Orthorhombic GdPd2Ga from first principles

The starting structure is Materials Project mp-1106136.

VASP relaxed the atoms and the lattice in PBE+U, with PBE PAW potentials (Ga_d, Pd, Gd), a 520 eV cutoff, Gaussian smearing of 0.1 eV, U = 6 eV on Gd f and 4×4×5 k-points along the computed cell's own vectors. The spins are collinear and spin–orbit coupling is left out, so no moment has an orbital part. An atom's moment is the part within a sphere round it, so the atoms' moments needn't add up to the cell's. In a test, a search of spin orders like the one below ended with antiparallel spins for three in four known antiferromagnets, and with parallel ones for seven in eight ferromagnets.

Computing times, on virtual CPUs of a shared Intel Xeon server
Method | k-points | Work | Runs | Total CPU time
PBE+U (VASP) | 4×4×5 | 1 cell of 16 atoms, relaxed | 4 | 13 h
A total includes any relaxation, mostly from another method's geometry, and further runs for band edges, spin states, other properties or references, whose cells and meshes can differ.

The PBE+U formation energy is against the pure elements, each relaxed by the same method, and has no fitted corrections. In a test on known compounds, such values lay typically 0.05 eV per atom from measured enthalpies, and over 0.18 in one case of ten. It doesn't show whether the crystal is stable against other compounds.

The crystal is orthorhombic, Pnma (No. 62), with a = 7.442 Å, b = 7.189 Å, c = 5.673 Å. These and the sites are of the conventional cell, and the computed one has 16 atoms.

Element | Site | Position | Spin moment in PBE+U (μB)
Ga | 4c | 0.3834, 1/4, 0.1431 | 0.01
Pd | 8d | 0.1817, 0.0522, 0.4106 | −0.01
Gd | 4c | 0.0300, 1/4, 0.8559 | 6.92

Property | Method and value
Net spin moment of the 16-atom cell | PBE+U gives 29.01 μB
Formation energy | PBE+U gives −0.852 eV/atom
Volume | PBE+U gives 18.97 Å³ per atom

In PBE+U the state given has parallel spins, and no gap or one of under 0.1 eV. Its spins started with sizes of 7 μB on Gd. The crystal was first relaxed from a start with parallel spins, and two other patterns of signs were then tried at that geometry. The first state is the one given. The nearest other had antiparallel spins that cancel, and lay within 1 meV per atom of Gd of it, above or below. So small a difference leaves the true order open. The relaxation kept the symmetry of the atoms and their starting spins. Any distortions of under 0.02 Å were then averaged out.